Relaxed structures: AlBP2

Hydrostatic pressure was applied to AlBP2. The atoms and the lattice relaxed at each pressure.

AlBP2 (P3m1), relaxed in PBEsol+D3(BJ) (VASP):
{"group": "P3m1", "cell": {"a": 3.455, "c": 5.959}, "sites": [["Al", "1c", "2/3", "1/3", 0.0082], ["B", "1a", 0, 0, 0.5042], ["P", "1a", 0, 0, 0.8341], ["P", "1c", "2/3", "1/3", 0.4035]]}

AlBP2 (P3m1), relaxed in mBEEF (VASP):
{"group": "P3m1", "cell": {"a": 3.499, "c": 5.966}, "sites": [["Al", "1c", "2/3", "1/3", 0.0047], ["B", "1a", 0, 0, 0.506], ["P", "1a", 0, 0, 0.8376], ["P", "1c", "2/3", "1/3", 0.4017]]}

AlBP2 (P3m1), relaxed in LC-ωPBE (VASP):
{"group": "P3m1", "cell": {"a": 3.464, "c": 5.945}, "sites": [["Al", "1c", "2/3", "1/3", 0.006], ["B", "1a", 0, 0, 0.5049], ["P", "1a", 0, 0, 0.8365], ["P", "1c", "2/3", "1/3", 0.4026]]}

AlBP2 (P3m1), at 2.5 GPa, relaxed in r2SCAN (VASP):
{"group": "P3m1", "cell": {"a": 3.479, "c": 5.956}, "sites": [["Al", "1c", "2/3", "1/3", 0.0061], ["B", "1a", 0, 0, 0.5053], ["P", "1a", 0, 0, 0.8369], ["P", "1c", "2/3", "1/3", 0.4017]]}

AlBP2 (P3m1), at 2.5 GPa, relaxed in PBEsol (Quantum ESPRESSO):
{"group": "P3m1", "cell": {"a": 3.456, "c": 5.957}, "sites": [["Al", "1c", "2/3", "1/3", 0.0081], ["B", "1a", 0, 0, 0.5042], ["P", "1a", 0, 0, 0.8343], ["P", "1c", "2/3", "1/3", 0.4034]]}

AlBP2 (P3m1), at 2.5 GPa, relaxed in PBEsol+D3(BJ) (VASP):
{"group": "P3m1", "cell": {"a": 3.427, "c": 5.929}, "sites": [["Al", "1c", "2/3", "1/3", 0.0093], ["B", "1a", 0, 0, 0.5036], ["P", "1a", 0, 0, 0.8334], ["P", "1c", "2/3", "1/3", 0.4037]]}

AlBP2 (P3m1), at 2.5 GPa, relaxed in mBEEF (VASP):
{"group": "P3m1", "cell": {"a": 3.471, "c": 5.935}, "sites": [["Al", "1c", "2/3", "1/3", 0.0057], ["B", "1a", 0, 0, 0.5053], ["P", "1a", 0, 0, 0.8369], ["P", "1c", "2/3", "1/3", 0.402]]}

AlBP2 (P3m1), at 2.5 GPa, relaxed in LC-ωPBE (VASP):
{"group": "P3m1", "cell": {"a": 3.439, "c": 5.919}, "sites": [["Al", "1c", "2/3", "1/3", 0.007], ["B", "1a", 0, 0, 0.5044], ["P", "1a", 0, 0, 0.8359], ["P", "1c", "2/3", "1/3", 0.4028]]}

AlBP2 (P3m1), at 5 GPa, relaxed in r2SCAN (VASP):
{"group": "P3m1", "cell": {"a": 3.452, "c": 5.928}, "sites": [["Al", "1c", "2/3", "1/3", 0.0071], ["B", "1a", 0, 0, 0.5047], ["P", "1a", 0, 0, 0.8362], ["P", "1c", "2/3", "1/3", 0.4019]]}

AlBP2 (P3m1), at 5 GPa, relaxed in PBEsol (Quantum ESPRESSO):
{"group": "P3m1", "cell": {"a": 3.429, "c": 5.928}, "sites": [["Al", "1c", "2/3", "1/3", 0.0091], ["B", "1a", 0, 0, 0.5036], ["P", "1a", 0, 0, 0.8336], ["P", "1c", "2/3", "1/3", 0.4036]]}

AlBP2 (P3m1), at 5 GPa, relaxed in PBEsol+D3(BJ) (VASP):
{"group": "P3m1", "cell": {"a": 3.399, "c": 5.903}, "sites": [["Al", "1c", "2/3", "1/3", 0.0105], ["B", "1a", 0, 0, 0.503], ["P", "1a", 0, 0, 0.8325], ["P", "1c", "2/3", "1/3", 0.4039]]}

AlBP2 (P3m1), at 5 GPa, relaxed in mBEEF (VASP):
{"group": "P3m1", "cell": {"a": 3.444, "c": 5.907}, "sites": [["Al", "1c", "2/3", "1/3", 0.0067], ["B", "1a", 0, 0, 0.5047], ["P", "1a", 0, 0, 0.8363], ["P", "1c", "2/3", "1/3", 0.4022]]}

AlBP2 (P3m1), at 5 GPa, relaxed in LC-ωPBE (VASP):
{"group": "P3m1", "cell": {"a": 3.415, "c": 5.891}, "sites": [["Al", "1c", "2/3", "1/3", 0.0079], ["B", "1a", 0, 0, 0.5039], ["P", "1a", 0, 0, 0.8353], ["P", "1c", "2/3", "1/3", 0.4029]]}

AlBP2 (P3m1), at 10 GPa, relaxed in r2SCAN (VASP):
{"group": "P3m1", "cell": {"a": 3.404, "c": 5.877}, "sites": [["Al", "1c", "2/3", "1/3", 0.009], ["B", "1a", 0, 0, 0.5037], ["P", "1a", 0, 0, 0.8349], ["P", "1c", "2/3", "1/3", 0.4024]]}

AlBP2 (P3m1), at 10 GPa, relaxed in PBEsol (Quantum ESPRESSO):
{"group": "P3m1", "cell": {"a": 3.377, "c": 5.882}, "sites": [["Al", "1c", "2/3", "1/3", 0.0115], ["B", "1a", 0, 0, 0.5027], ["P", "1a", 0, 0, 0.8319], ["P", "1c", "2/3", "1/3", 0.404]]}

AlBP2 (P3m1), at 10 GPa, relaxed in PBEsol+D3(BJ) (VASP):
{"group": "P3m1", "cell": {"a": 3.347, "c": 5.862}, "sites": [["Al", "1c", "2/3", "1/3", 0.013], ["B", "1a", 0, 0, 0.5021], ["P", "1a", 0, 0, 0.8306], ["P", "1c", "2/3", "1/3", 0.4043]]}

AlBP2 (P3m1), at 10 GPa, relaxed in mBEEF (VASP):
{"group": "P3m1", "cell": {"a": 3.396, "c": 5.857}, "sites": [["Al", "1c", "2/3", "1/3", 0.0085], ["B", "1a", 0, 0, 0.5037], ["P", "1a", 0, 0, 0.8351], ["P", "1c", "2/3", "1/3", 0.4027]]}

AlBP2 (P3m1), at 10 GPa, relaxed in LC-ωPBE (VASP):
{"group": "P3m1", "cell": {"a": 3.373, "c": 5.848}, "sites": [["Al", "1c", "2/3", "1/3", 0.0094], ["B", "1a", 0, 0, 0.5031], ["P", "1a", 0, 0, 0.8342], ["P", "1c", "2/3", "1/3", 0.4033]]}
